Computed properties of RbTaCl6 (C2/m)

RbTaCl6 was built from RbVCl6 (C2/m) by replacing V by Ta.

Method
We optimised the atoms and lattice with plane-wave r2SCAN in VASP, keeping the symmetry. For comparison we relaxed it with the hybrid HSE06 (VASP), PBEsol (GPAW) and the machine-learned potential PET-OMat-S.

Computing times, on virtual CPUs of a shared Intel Xeon server
Method | k-points | One run
r2SCAN (VASP) | 5×5×4 | not given
r2SCAN (GPAW) | 5×5×4 | 9.2 min on 8 CPUs
PBEsol (GPAW) | 5×5×4 | 2.7 min on 2 CPUs
rSCAN (GPAW) | 5×5×4 | 11 min on 8 CPUs
HSE06 (VASP) | 3×3×3 | not given
sX-LDA (VASP) | 3×3×3 | not given
PET-OMat-S | n/a | under 1 s on 1 CPU
One run is the wall time to compute the 8-atom cell from scratch, at fixed geometry with those k-points, plus any analysis of its bands, orbitals and charges, which differs between methods. Semilocal runs correct the energies, forces and stresses of HSE06 (VASP) and sX-LDA (VASP) for a coarse k-mesh, and a single run's time leaves them out.

The cell's proportions changed by 93% as it relaxed. To within 0.02 Å, the relaxed crystal has the higher symmetry R-3m. In a test of crystals so near a higher symmetry, about one in twenty had stopped over 1 meV per atom short of its minimum. The HSE06 k-mesh is coarse, which can put its gap about 0.05 eV off.

Properties
Property | Method and value
Band gap (eV) | r2SCAN gives 2.84, HSE06 gives 3.88, PBEsol gives 2.40
Formation energy (eV/atom) | r2SCAN gives −1.799, HSE06 gives −1.645, PBEsol gives −1.610, PET-OMat-S gives −1.765
Volume per atom (Å³) | r2SCAN gives 29.21, HSE06 gives 31.52, PBEsol gives 28.34, PET-OMat-S gives 32.53
Bulk modulus (GPa) | PBEsol gives 11
Harmonic-mean electron mass (m_e) | PBEsol gives 1.574
Harmonic-mean hole mass (m_e) | r2SCAN gives 1.76, HSE06 gives 2.08, PBEsol gives 1.69
Shear modulus (GPa) | PBEsol gives 5
Debye temperature from elasticity (K) | PBEsol gives 124

In r2SCAN the gap is indirect; the valence edge is mainly Cl p; the conduction edge is mainly Ta d. rMS-RPBEl in the program VASP has no result, as it relaxes the parent to another structure.

Stability
At 0 K, PBEsol finds a vibration that is very soft or unstable.

Structure
Monoclinic, C2/m (No. 12), with a = 8.037 Å, b = 9.652 Å, c = 6.281 Å, β = 106.5°
Cl 4i (0.227, 0, 0.572), 8j (0.399, 0.172, 0.227)
Ta 2d (0, 1/2, 1/2)
Rb 2a (0, 0, 0)